Crystal record: In4YAl3N8 (Cm)

In4YAl3N8 was derived from In4GaAl3N8 (Cm; itself made from AlN by substitution) by replacing Ga by Y.

Structure relaxed by PBE in the program VASP. Also run on that structure: the hybrid HSE06@PBE (GPAW). Relaxed separately: the machine-learned potential PET-MAD-S 1.6.

Computing times, on virtual CPUs of a shared server
Method | k-points | One run
PBE (VASP) | 7×5×7 | not given
SCAN (VASP) | 7×5×7 | not given
HSE06@PBE (GPAW) | 4×3×4 | 39 min on 8 CPUs
PET-MAD-S 1.6 | n/a | under 1 s on 1 CPU
One run is the wall time to compute the 16-atom cell from scratch, at fixed geometry with those k-points, plus any analysis of its bands, orbitals and charges, which differs between methods.

The crystal is monoclinic (Cm). Its primitive cell in fractional coordinates:
a, b, c = 3.418, 6.024, 11.518 Å; α, β, γ = 73.94°, 98.53°, 90°
N 0.722 0.6377 0.444
N 0.0925 0.5424 0.1849
N 0.2162 0.0952 0.4324
N 0.6028 0.095 0.2057
N 0.4791 0.82 0.9582
N 0.8317 0.8434 0.6634
N 0.9706 0.4017 0.9411
N 0.3485 0.3097 0.697
Al 0.128 0.2069 0.2559
Al 0.7438 0.9249 0.4876
Al 0.0038 0.6527 0.0075
Y 0.5001 0.1738 0.0003
In 0.623 0.71 0.2461
In 0.2491 0.4093 0.4983
In 0.3769 0.9407 0.7538
In 0.8719 0.4766 0.7438

At 0 K, PET-MAD-S 1.6 finds no imaginary vibration in a supercell of 32 atoms.

Band gap (eV): PBE gives 0.88, HSE06@PBE gives 1.85
Formation energy (eV/atom): PBE gives −0.578, PET-MAD-S 1.6 gives −0.805
Volume per atom (Å³): PBE gives 14.07, PET-MAD-S 1.6 gives 13.69
Bulk modulus (GPa): PET-MAD-S 1.6 gives 155
Harmonic-mean electron mass (m_e): PBE gives 0.146

In PBE the gap is direct; the valence edge is mainly N p; the conduction edge is mainly N s and In s.